Orthorhombic Zr2PdAuGa4 from first principles

This crystal was derived from Sc2PdAuGa4 (Amm2) by replacing Sc by Zr.

VASP relaxed the cell in r2SCAN, with PBE PAW potentials (Ga_d, Zr_sv, Pd, Au), a 450 eV cutoff, Gaussian smearing of 0.1 eV. A copy was also relaxed with the machine-learned potential MACE-MPA-0.

Computing times, on virtual CPUs of a shared Intel Xeon server
Method | k-points | One run
r2SCAN (VASP) | 6×10×10 | not given
r2SCAN (GPAW) | 6×10×10 | 7.2 min on 8 CPUs
MACE-MPA-0 | n/a | under 1 s on 1 CPU
PBEsol+DMFT (w2dynamics) | 10×10×6 | not given
One run is the wall time to compute the 8-atom cell from scratch, at fixed geometry with those k-points, plus any analysis of its bands, orbitals and charges, which differs between methods. DMFT's k-points and times are for primitive cells, which can have fewer atoms, and one run covers its bands and all the iterations of its loop.

The density of states is a broadened average over interpolated bands, and can be 20% or more from the value at the Fermi level itself.

The crystal is orthorhombic (Amm2). Its primitive cell in POSCAR format:
Zr2PdAuGa4
1.0
6.4217 0 0
0 2.102 5.088
0 -2.102 5.088
Zr Ga Pd Au
2 4 1 1
Direct
0 0.0023 0.0023
0.5 0.1604 0.1604
0.1971 0.6991 0.6991
0.8029 0.6991 0.6991
0.2939 0.4609 0.4609
0.7061 0.4609 0.4609
0 0.2891 0.2891
0.5 0.8721 0.8721

Property | r2SCAN | MACE-MPA-0
Formation energy (eV/atom) | −0.611 | −0.568
Volume per atom (Å³) | 17.17 | 17.49
Bulk modulus (GPa) | n/a | 124
Density of states at E_F (states/eV per atom) | 0.46 | n/a

It has no band gap in r2SCAN. TM in the program VASP has no result, as its relaxation didn't settle in 14 steps. Dynamical mean-field theory (PBEsol+DMFT in w2dynamics; U = 5.1 eV and J = 0.7 eV on Pd d) describes the paramagnet at 600 K. Such results depend on U and J. The paramagnet is a Fermi liquid. It has a mass enhancement of 1.0 and no large unscreened d moment.

At 0 K, MACE-MPA-0 finds no imaginary vibration in a supercell of 64 atoms.